Computed properties of Ru4Mo3 (R-3m)

Ru4Mo3 was built from Ru4Co3 (R-3m; itself made from Ru by substitution) by replacing Co by Mo.

Method
PBEsol: plane-wave DFT, gave the structure
PET-OMat-S: machine-learned potential, relaxed for itself

Computing times, on virtual CPUs of a shared Intel Xeon (Granite Rapids) server
Method | k-points | One run
PBEsol | 17×17×17 | 1.9 min on 4 CPUs
PET-OMat-S | n/a | under 1 s on 1 CPU
One run is the wall time to compute the 7-atom cell from scratch, at fixed geometry with those k-points, plus any analysis of its bands, orbitals and charges, which differs between methods.

The density of states is a broadened average over interpolated bands, and can be 20% or more from the value at the Fermi level itself.

Structure
The crystal is trigonal (R-3m). Its primitive cell in extended XYZ format, in Å:
7
Lattice="-1.3595 2.3547 0 1.3595 2.3547 0 -1.3595 -0.7849 -15.5592" pbc="T T T"
Mo -1.359 0.785 -11.093
Mo 0 0 0
Mo 0 3.14 -4.466
Ru -1.359 2.355 -6.691
Ru 0 1.57 -8.868
Ru -1.359 2.355 -13.327
Ru 0 1.57 -2.232

Properties
Property | PBEsol | PET-OMat-S
Formation energy (eV/atom) | 0.148 | 0.129
Volume per atom (Å³) | 14.23 | 14.65
Bulk modulus (GPa) | n/a | 266
Density of states at E_F (states/eV per atom) | 1.20 | n/a

It has no band gap in PBEsol, and the states at the Fermi level are mainly Ru d and Mo d.

Stability
At 0 K, PET-OMat-S finds no imaginary vibration at the zone centre. In PBEsol it is unstable against its elements.